Relaxed structures: CdS

In CdS, one Cd atom in 24 was replaced by Sn or Te. All runs used one cell of 48 atoms, in which the atoms and the lattice relaxed.

CdS (P63mc), relaxed in rMS-RPBEl (VASP):
{"group": "P6_3mc", "cell": {"a": 4.205, "c": 6.839}, "sites": [["Cd", "2b", "1/3", "2/3", 0.0009], ["S", "2b", "1/3", "2/3", 0.6241]]}

Sn substituting for Cd in CdS (P63mc), 1 in 24, relaxed in HSE06 (our DFT code):
{"group": "R3", "cell": {"a": 14.515, "c": 20.371}, "sites": [["Cd", "3a", 0, 0, 0.4997], ["Cd", "3a", 0, 0, 0.835], ["Cd", "9b", 0, 0.667, 0.3331], ["Cd", "9b", 0.0001, 0.1694, 0.9974], ["Cd", "9b", 0.0001, 0.1661, 0.6667], ["Cd", "9b", 0.0047, 0.5024, 0.4989], ["Cd", "9b", 0.1651, 0.4982, 0.0011], ["Cd", "9b", 0.1658, 0.8324, 0.4996], ["Cd", "9b", 0.169, 0.338, 0.1673], ["S", "3a", 0, 0, 0.2983], ["S", "3a", 0, 0, 0.6255], ["S", "3a", 0, 0, 0.961], ["S", "9b", 0.0004, 0.1815, 0.122], ["S", "9b", 0.0005, 0.6676, 0.1254], ["S", "9b", 0.0014, 0.5016, 0.2917], ["S", "9b", 0.0023, 0.1668, 0.4596], ["S", "9b", 0.1659, 0.0026, 0.7923], ["S", "9b", 0.1665, 0.3336, 0.2928], ["S", "9b", 0.1665, 0.832, 0.9577], ["Sn", "3a", 0, 0, 0.1632]]}

Sn substituting for Cd in CdS (P63mc), 1 in 24, relaxed in PBEsol (our DFT code):
{"group": "R3", "cell": {"a": 14.347, "c": 20.201}, "sites": [["Cd", "3a", 0, 0, 0.1679], ["Cd", "3a", 0, 0, 0.8332], ["Cd", "9b", 0.0002, 0.1692, 0.3303], ["Cd", "9b", 0.0002, 0.1662, 0], ["Cd", "9b", 0.0005, 0.6667, 0.3332], ["Cd", "9b", 0.0042, 0.5023, 0.8322], ["Cd", "9b", 0.1649, 0.4978, 0.3351], ["Cd", "9b", 0.1659, 0.8323, 0.8331], ["Cd", "9b", 0.1685, 0.8311, 0.5011], ["S", "3a", 0, 0, 0.2935], ["S", "3a", 0, 0, 0.6329], ["S", "3a", 0, 0, 0.9587], ["S", "9b", 0.0004, 0.6661, 0.1252], ["S", "9b", 0.0006, 0.1805, 0.4548], ["S", "9b", 0.0013, 0.5017, 0.6249], ["S", "9b", 0.0019, 0.1669, 0.7932], ["S", "9b", 0.1661, 0.0024, 0.1254], ["S", "9b", 0.1663, "1/3", 0.6261], ["S", "9b", 0.1666, 0.8319, 0.2907], ["Sn", "3a", 0, 0, 0.4977]]}

Sn substituting for Cd in CdS (P63mc), 1 in 24, relaxed in r2SCAN (our DFT code):
{"group": "R3", "cell": {"a": 14.49, "c": 20.361}, "sites": [["Cd", "3a", 0, 0, 0.4998], ["Cd", "3a", 0, 0, 0.8349], ["Cd", "9b", 0.0002, 0.1694, 0.997], ["Cd", "9b", 0.0002, 0.1662, 0.6666], ["Cd", "9b", 0.0005, 0.6667, 0.9998], ["Cd", "9b", 0.0044, 0.5023, 0.4987], ["Cd", "9b", 0.165, 0.4979, 0.0016], ["Cd", "9b", 0.1657, 0.8322, 0.4996], ["Cd", "9b", 0.1687, 0.8311, 0.1676], ["S", "3a", 0, 0, 0.2993], ["S", "3a", 0, 0, 0.6255], ["S", "3a", 0, 0, 0.9607], ["S", "9b", 0.0005, 0.6661, 0.792], ["S", "9b", 0.0006, 0.181, 0.1217], ["S", "9b", 0.0014, 0.5017, 0.2917], ["S", "9b", 0.0021, 0.1669, 0.4599], ["S", "9b", 0.1659, 0.0026, 0.7922], ["S", "9b", 0.1663, 0.3334, 0.2929], ["S", "9b", 0.1666, 0.8319, 0.9574], ["Sn", "3a", 0, 0, 0.164]]}

Sn substituting for Cd in CdS (P63mc), 1 in 24, relaxed in r2SCAN+D3(BJ)-ATM (our DFT code):
{"group": "R3", "cell": {"a": 14.432, "c": 20.283}, "sites": [["Cd", "3a", 0, 0, 0.4998], ["Cd", "3a", 0, 0, 0.835], ["Cd", "9b", 0.0002, 0.1694, 0.9969], ["Cd", "9b", 0.0003, 0.1662, 0.6667], ["Cd", "9b", 0.0005, 0.6667, 0.9998], ["Cd", "9b", 0.0045, 0.5024, 0.4986], ["Cd", "9b", 0.1651, 0.4978, 0.0016], ["Cd", "9b", 0.1657, 0.8322, 0.4996], ["Cd", "9b", 0.1687, 0.831, 0.1677], ["S", "3a", 0, 0, 0.2992], ["S", "3a", 0, 0, 0.6254], ["S", "3a", 0, 0, 0.9608], ["S", "9b", 0.0005, 0.666, 0.792], ["S", "9b", 0.0006, 0.1813, 0.1216], ["S", "9b", 0.0014, 0.5018, 0.2917], ["S", "9b", 0.0021, 0.1669, 0.4599], ["S", "9b", 0.1659, 0.0027, 0.7922], ["S", "9b", 0.1662, 0.3334, 0.293], ["S", "9b", 0.1666, 0.8318, 0.9573], ["Sn", "3a", 0, 0, 0.1638]]}

Sn substituting for Cd in CdS (P63mc), 1 in 24, relaxed in rMS-RPBEl (VASP):
{"group": "R3", "cell": {"a": 14.63, "c": 20.598}, "sites": [["Cd", "3a", 0, 0, 0.1675], ["Cd", "3a", 0, 0, 0.833], ["Cd", "9b", 0.0001, 0.1691, 0.3302], ["Cd", "9b", 0.0002, 0.1662, 0.9998], ["Cd", "9b", 0.0008, 0.6668, 0.3331], ["Cd", "9b", 0.0036, 0.5017, 0.8321], ["Cd", "9b", 0.1648, 0.4979, 0.3355], ["Cd", "9b", 0.1658, 0.8318, 0.8331], ["Cd", "9b", 0.1683, 0.8316, 0.5008], ["S", "3a", 0, 0, 0.2931], ["S", "3a", 0, 0, 0.6339], ["S", "3a", 0, 0, 0.9586], ["S", "9b", 0.0001, 0.4996, 0.2926], ["S", "9b", 0.0004, 0.6677, 0.4585], ["S", "9b", 0.0005, 0.1794, 0.4548], ["S", "9b", 0.0012, 0.5018, 0.6249], ["S", "9b", 0.002, 0.1672, 0.7936], ["S", "9b", 0.1661, 0.0021, 0.1252], ["S", "9b", 0.167, 0.8322, 0.2907], ["Sn", "3a", 0, 0, 0.4988]]}

Te substituting for Cd in CdS (P63mc), 1 in 24, relaxed in HSE06 (our DFT code):
{"group": "R3", "cell": {"a": 14.452, "c": 20.598}, "sites": [["Cd", "3a", 0, 0, 0.1633], ["Cd", "3a", 0, 0, 0.8335], ["Cd", "9b", 0.0001, 0.1676, 0.3276], ["Cd", "9b", 0.0008, 0.1671, 0.9998], ["Cd", "9b", 0.0016, 0.6673, 0.3344], ["Cd", "9b", 0.0035, 0.5033, 0.8352], ["Cd", "9b", 0.1636, 0.0009, 0.6713], ["Cd", "9b", 0.1662, 0.8322, 0.8338], ["Cd", "9b", 0.1664, 0.8303, 0.5055], ["S", "3a", 0, 0, 0.2868], ["S", "3a", 0, 0, 0.6366], ["S", "3a", 0, 0, 0.9591], ["S", "9b", 0.0007, 0.5026, 0.6247], ["S", "9b", 0.0008, 0.1801, 0.4532], ["S", "9b", 0.0008, 0.6683, 0.4592], ["S", "9b", 0.0015, 0.4998, 0.2952], ["S", "9b", 0.1654, 0.4985, 0.4628], ["S", "9b", 0.1663, 0.4992, 0.7911], ["S", "9b", 0.1677, 0.3356, 0.2918], ["Te", "3a", 0, 0, 0.4639]]}

Te substituting for Cd in CdS (P63mc), 1 in 24, relaxed in PBEsol (our DFT code):
{"group": "R3", "cell": {"a": 14.284, "c": 20.413}, "sites": [["Cd", "3a", 0, 0, 0.1633], ["Cd", "3a", 0, 0, 0.8347], ["Cd", "9b", 0.0001, 0.1676, 0.3275], ["Cd", "9b", 0.001, 0.1676, 0], ["Cd", "9b", 0.0015, 0.6674, 0.3346], ["Cd", "9b", 0.0034, 0.5033, 0.8357], ["Cd", "9b", 0.1625, 0.0011, 0.6717], ["Cd", "9b", 0.166, 0.8321, 0.8337], ["Cd", "9b", 0.1663, 0.8302, 0.5061], ["S", "3a", 0, 0, 0.2866], ["S", "3a", 0, 0, 0.6323], ["S", "3a", 0, 0, 0.9596], ["S", "9b", 0.0009, 0.5029, 0.6244], ["S", "9b", 0.0009, 0.6685, 0.4591], ["S", "9b", 0.001, 0.1822, 0.4527], ["S", "9b", 0.002, 0.4999, 0.2956], ["S", "9b", 0.1659, 0.4988, 0.4626], ["S", "9b", 0.166, 0.499, 0.791], ["S", "9b", 0.168, 0.3363, 0.292], ["Te", "3a", 0, 0, 0.4634]]}

Te substituting for Cd in CdS (P63mc), 1 in 24, relaxed in r2SCAN (our DFT code):
{"group": "R3", "cell": {"a": 14.424, "c": 20.594}, "sites": [["Cd", "3a", 0, 0, 0.5005], ["Cd", "3a", 0, 0, 0.8288], ["Cd", "9b", 0, 0.1671, 0.994], ["Cd", "9b", 0.0012, 0.1676, 0.6663], ["Cd", "9b", 0.0018, 0.6675, 0.0013], ["Cd", "9b", 0.0035, 0.5033, 0.5022], ["Cd", "9b", 0.1636, 0.0013, 0.3386], ["Cd", "9b", 0.166, 0.8318, 0.5003], ["Cd", "9b", 0.1662, 0.8304, 0.1728], ["S", "3a", 0, 0, 0.3027], ["S", "3a", 0, 0, 0.6259], ["S", "3a", 0, 0, 0.9521], ["S", "9b", 0.0005, 0.5029, 0.2912], ["S", "9b", 0.0009, 0.1816, 0.1195], ["S", "9b", 0.0009, 0.6687, 0.1258], ["S", "9b", 0.0019, 0.4998, 0.9623], ["S", "9b", 0.1654, 0.4983, 0.1298], ["S", "9b", 0.1659, 0.4989, 0.4574], ["S", "9b", 0.1677, 0.3358, 0.9585], ["Te", "3a", 0, 0, 0.1302]]}

Te substituting for Cd in CdS (P63mc), 1 in 24, relaxed in r2SCAN+D3(BJ)-ATM (our DFT code):
{"group": "R3", "cell": {"a": 14.364, "c": 20.516}, "sites": [["Cd", "3a", 0, 0, 0.5008], ["Cd", "3a", 0, 0, 0.8286], ["Cd", "9b", 0.0014, 0.1678, 0.6663], ["Cd", "9b", 0.0018, 0.6675, 0.0013], ["Cd", "9b", 0.0034, 0.5033, 0.5024], ["Cd", "9b", 0.1633, 0.0014, 0.3386], ["Cd", "9b", 0.1659, 0.8318, 0.5002], ["Cd", "9b", 0.1662, 0.8304, 0.173], ["Cd", "9b", 0.1664, 0.4997, 0.6608], ["S", "3a", 0, 0, 0.3013], ["S", "3a", 0, 0, 0.626], ["S", "3a", 0, 0, 0.952], ["S", "9b", 0.0005, 0.503, 0.2911], ["S", "9b", 0.0009, 0.182, 0.1195], ["S", "9b", 0.0009, 0.6688, 0.1258], ["S", "9b", 0.002, 0.4998, 0.9624], ["S", "9b", 0.1656, 0.4984, 0.1297], ["S", "9b", 0.1658, 0.4989, 0.4574], ["S", "9b", 0.1677, 0.3359, 0.9586], ["Te", "3a", 0, 0, 0.1301]]}

Te substituting for Cd in CdS (P63mc), 1 in 24, relaxed in rMS-RPBEl (VASP):
{"group": "R3", "cell": {"a": 14.569, "c": 20.828}, "sites": [["Cd", "3a", 0, 0, 0.5015], ["Cd", "3a", 0, 0, 0.829], ["Cd", "9b", 0.0004, 0.1672, 0.9942], ["Cd", "9b", 0.0016, 0.1683, 0.6663], ["Cd", "9b", 0.0019, 0.6668, 0.001], ["Cd", "9b", 0.0029, 0.5036, 0.502], ["Cd", "9b", 0.1632, 0.0017, 0.3389], ["Cd", "9b", 0.1656, 0.8296, 0.1725], ["Cd", "9b", 0.1671, 0.8323, 0.5008], ["S", "3a", 0, 0, 0.3028], ["S", "3a", 0, 0, 0.6265], ["S", "3a", 0, 0, 0.9522], ["S", "9b", 0, 0.5027, 0.2913], ["S", "9b", 0.0002, 0.6659, 0.7923], ["S", "9b", 0.0004, 0.1678, 0.7907], ["S", "9b", 0.0011, 0.1804, 0.1194], ["S", "9b", 0.0021, 0.4995, 0.9618], ["S", "9b", 0.1655, 0.4985, 0.13], ["S", "9b", 0.1679, 0.3358, 0.9583], ["Te", "3a", 0, 0, 0.1294]]}
